Crystal record: Ba2ZnPb (Fm-3m)

Ba2ZnPb was modelled from Ba2ZnSn (Fm-3m) by replacing Sn by Pb.

r2SCAN: meta-GGA DFT (our DFT code), gave the structure
HSE06: hybrid DFT (our DFT code), relaxed for itself
PBEsol: plane-wave DFT (GPAW), relaxed for itself
PBEsol+SOC: plane-wave DFT (our DFT code), relaxed for itself

Computing times, on virtual CPUs of a shared Intel Xeon server
Method | k-points | One run
r2SCAN (our DFT code) | 8×8×8 | 53 s on 1 CPU
PBEsol (GPAW) | 8×8×8 | not given
PBEsol+SOC (our DFT code) | 8×8×8 | 1.7 min on 2 CPUs
MS1 (VASP) | 8×8×8 | not given
HSE06 (our DFT code) | 8×8×8 | 64 s on 8 CPUs
HSE12+SOC (our DFT code) | 8×8×8 | 5.6 min on 16 CPUs
One run is the wall time to compute the 4-atom cell from scratch, at fixed geometry with those k-points, plus any analysis of its bands, orbitals and charges, which differs between methods.

The crystal is cubic (Fm-3m). Its primitive cell in fractional coordinates:
a, b, c = 5.954, 5.954, 5.954 Å; α, β, γ = 60°, 60°, 60°
Zn 0 0 0
Pb 0.5 0.5 0.5
Ba 0.25 0.25 0.25
Ba 0.75 0.75 0.75

Property | r2SCAN | HSE06 | PBEsol | PBEsol+SOC
Formation energy (eV/atom) | −0.519 | −0.485 | −0.403 | −0.438
Volume per atom (Å³) | 37.31 | 37.75 | 35.47 | 35.05
Bulk modulus (GPa) | n/a | 24 | n/a | n/a
Shear modulus (GPa) | n/a | 17 | n/a | n/a
Debye temperature from elasticity (K) | n/a | 166 | n/a | n/a
Highest TO phonon at Γ (cm⁻¹) | 83 | 83 | 87 | 87

It has no band gap in r2SCAN. It has none in HSE06 or HSE12+SOC either. The machine-learned potential SevenNet-0 disagrees on the Debye temperature from elasticity, giving 107 K.

At 0 K, r2SCAN finds no imaginary vibration at the zone centre, though the machine-learned potential SevenNet-0 finds a vibration that is very soft or unstable.